Relaxed structures: InF3

In InF3, every In atom was replaced by Al or Sc. Each began in the structure of InF3, and the atoms and the lattice relaxed within its symmetry.

InF3 (R-3c), relaxed in revPBE (SIESTA):
{"group": "R-3c", "cell": {"a": 5.466, "c": 14.963}, "sites": [["F", "18e", 0, 0.3662, 0.75], ["In", "6b", 0, 0, 0]]}

AlF3 (R-3c), relaxed in revPBE (SIESTA):
{"group": "R-3c", "cell": {"a": 5.12, "c": 12.712}, "sites": [["Al", "6b", 0, 0, 0], ["F", "18e", 0, 0.4479, 0.75]]}

ScF3 (R-3c), held on the lattice of InF3, relaxed in r2SCAN (VASP):
{"group": "R-3c", "cell": {"a": 5.247, "c": 14.704}, "sites": [["F", "18e", 0, 0.3924, 0.25], ["Sc", "6b", 0, 0, 0]]}

ScF3 (R-3c), held on the lattice of InF3, relaxed in revPBE (SIESTA):
{"group": "R-3c", "cell": {"a": 5.476, "c": 14.944}, "sites": [["F", "18e", 0, 0.4257, 0.75], ["Sc", "6b", 0, 0, 0]]}
